Relaxed structures: HfSi

In HfSi, every Hf atom was replaced by Sr, Ba, Lu or Ta. Each began in the structure of HfSi, and the atoms and the lattice relaxed within its symmetry.

HfSi (Cmcm), relaxed in MS-B86bl (VASP):
{"group": "Cmcm", "cell": {"a": 3.697, "b": 9.796, "c": 3.724}, "sites": [["Hf", "4c", 0, 0.1464, 0.75], ["Si", "4c", 0, 0.421, 0.75]]}

HfSi (Cmcm), relaxed in HSE06 (our DFT code):
{"group": "Cmcm", "cell": {"a": 3.715, "b": 9.812, "c": 3.716}, "sites": [["Hf", "4c", 0, 0.1462, 0.75], ["Si", "4c", 0, 0.4206, 0.75]]}

HfSi (Cmcm), relaxed in HISS (our DFT code):
{"group": "Cmcm", "cell": {"a": 3.706, "b": 9.781, "c": 3.701}, "sites": [["Hf", "4c", 0, 0.1463, 0.25], ["Si", "4c", 0, 0.4209, 0.25]]}

HfSi (Cmcm), relaxed in optB88-vdW (SIESTA):
{"group": "Cmcm", "cell": {"a": 3.732, "b": 9.865, "c": 3.747}, "sites": [["Hf", "4c", 0, 0.1462, 0.75], ["Si", "4c", 0, 0.4188, 0.75]]}

SrSi (Cmcm), relaxed in MS-B86bl (VASP):
{"group": "Cmcm", "cell": {"a": 4.872, "b": 11.427, "c": 4.065}, "sites": [["Si", "4c", 0, 0.4364, 0.25], ["Sr", "4c", 0, 0.1382, 0.25]]}

SrSi (Cmcm), relaxed in HSE06 (our DFT code):
{"group": "Cmcm", "cell": {"a": 4.829, "b": 11.305, "c": 4.039}, "sites": [["Si", "4c", 0, 0.4361, 0.25], ["Sr", "4c", 0, 0.1381, 0.25]]}

SrSi (Cmcm), relaxed in HISS (our DFT code):
{"group": "Cmcm", "cell": {"a": 4.831, "b": 11.277, "c": 4.027}, "sites": [["Si", "4c", 0, 0.4363, 0.25], ["Sr", "4c", 0, 0.1378, 0.25]]}

SrSi (Cmcm), relaxed in optB88-vdW (SIESTA):
{"group": "Cmcm", "cell": {"a": 4.812, "b": 11.319, "c": 4.068}, "sites": [["Si", "4c", 0, 0.4336, 0.25], ["Sr", "4c", 0, 0.1398, 0.25]]}

BaSi (Cmcm), relaxed in MS-B86bl (VASP):
{"group": "Cmcm", "cell": {"a": 5.072, "b": 12.103, "c": 4.162}, "sites": [["Ba", "4c", 0, 0.1373, 0.25], ["Si", "4c", 0, 0.4424, 0.25]]}

BaSi (Cmcm), relaxed in HSE06 (our DFT code):
{"group": "Cmcm", "cell": {"a": 5.049, "b": 12.02, "c": 4.143}, "sites": [["Ba", "4c", 0, 0.138, 0.25], ["Si", "4c", 0, 0.4422, 0.25]]}

BaSi (Cmcm), relaxed in HISS (our DFT code):
{"group": "Cmcm", "cell": {"a": 5.063, "b": 11.977, "c": 4.131}, "sites": [["Ba", "4c", 0, 0.1379, 0.25], ["Si", "4c", 0, 0.4422, 0.25]]}

BaSi (Cmcm), relaxed in optB88-vdW (SIESTA):
{"group": "Cmcm", "cell": {"a": 5.045, "b": 11.995, "c": 4.173}, "sites": [["Ba", "4c", 0, 0.1413, 0.25], ["Si", "4c", 0, 0.4396, 0.25]]}

LuSi (Cmcm), relaxed in MS-B86bl (VASP):
{"group": "Cmcm", "cell": {"a": 4.153, "b": 10.225, "c": 3.75}, "sites": [["Lu", "4c", 0, 0.1406, 0.25], ["Si", "4c", 0, 0.4212, 0.25]]}

LuSi (Cmcm), relaxed in HISS (our DFT code):
{"group": "Cmcm", "cell": {"a": 4.157, "b": 10.265, "c": 3.735}, "sites": [["Lu", "4c", 0, 0.1407, 0.25], ["Si", "4c", 0, 0.4221, 0.25]]}

LuSi (Cmcm), relaxed in optB88-vdW (SIESTA):
{"group": "Cmcm", "cell": {"a": 4.154, "b": 10.27, "c": 3.765}, "sites": [["Lu", "4c", 0, 0.1407, 0.25], ["Si", "4c", 0, 0.4189, 0.25]]}

TaSi (Cmcm), relaxed in r2SCAN (our DFT code):
{"group": "Cmcm", "cell": {"a": 3.466, "b": 9.274, "c": 3.764}, "sites": [["Si", "4c", 0, 0.4211, 0.75], ["Ta", "4c", 0, 0.1426, 0.75]]}

TaSi (Cmcm), relaxed in PBEsol (our DFT code):
{"group": "Cmcm", "cell": {"a": 3.444, "b": 9.266, "c": 3.758}, "sites": [["Si", "4c", 0, 0.4207, 0.75], ["Ta", "4c", 0, 0.1431, 0.75]]}

TaSi (Cmcm), relaxed in MS-B86bl (VASP):
{"group": "Cmcm", "cell": {"a": 3.449, "b": 9.288, "c": 3.776}, "sites": [["Si", "4c", 0, 0.4208, 0.75], ["Ta", "4c", 0, 0.143, 0.75]]}

TaSi (Cmcm), relaxed in HSE06 (our DFT code):
{"group": "Cmcm", "cell": {"a": 3.466, "b": 9.259, "c": 3.763}, "sites": [["Si", "4c", 0, 0.4211, 0.75], ["Ta", "4c", 0, 0.1431, 0.75]]}

TaSi (Cmcm), relaxed in HISS (our DFT code):
{"group": "Cmcm", "cell": {"a": 3.455, "b": 9.221, "c": 3.748}, "sites": [["Si", "4c", 0, 0.4215, 0.75], ["Ta", "4c", 0, 0.1433, 0.75]]}

TaSi (Cmcm), relaxed in optB88-vdW (SIESTA):
{"group": "Cmcm", "cell": {"a": 3.502, "b": 9.351, "c": 3.798}, "sites": [["Si", "4c", 0, 0.4192, 0.75], ["Ta", "4c", 0, 0.1426, 0.75]]}

LuSi (Cmcm), held on the lattice of HfSi, relaxed in r2SCAN (our DFT code):
{"group": "Cmcm", "cell": {"a": 3.695, "b": 9.797, "c": 3.727}, "sites": [["Lu", "4c", 0, 0.1443, 0.75], ["Si", "4c", 0, 0.4233, 0.75]]}

LuSi (Cmcm), held on the lattice of HfSi, relaxed in PBEsol (our DFT code):
{"group": "Cmcm", "cell": {"a": 3.667, "b": 9.757, "c": 3.716}, "sites": [["Lu", "4c", 0, 0.1446, 0.75], ["Si", "4c", 0, 0.4229, 0.75]]}

LuSi (Cmcm), held on the lattice of HfSi, relaxed in MS-B86bl (VASP):
{"group": "Cmcm", "cell": {"a": 3.697, "b": 9.796, "c": 3.724}, "sites": [["Lu", "4c", 0, 0.1454, 0.75], ["Si", "4c", 0, 0.4239, 0.75]]}

LuSi (Cmcm), held on the lattice of HfSi, relaxed in HSE06 (our DFT code):
{"group": "Cmcm", "cell": {"a": 3.715, "b": 9.812, "c": 3.716}, "sites": [["Lu", "4c", 0, 0.1441, 0.75], ["Si", "4c", 0, 0.4233, 0.75]]}

LuSi (Cmcm), held on the lattice of HfSi, relaxed in HISS (our DFT code):
{"group": "Cmcm", "cell": {"a": 3.705, "b": 9.781, "c": 3.701}, "sites": [["Lu", "4c", 0, 0.1441, 0.25], ["Si", "4c", 0, 0.4236, 0.25]]}

LuSi (Cmcm), held on the lattice of HfSi, relaxed in optB88-vdW (SIESTA):
{"group": "Cmcm", "cell": {"a": 3.731, "b": 9.866, "c": 3.747}, "sites": [["Lu", "4c", 0, 0.1442, 0.75], ["Si", "4c", 0, 0.4213, 0.75]]}
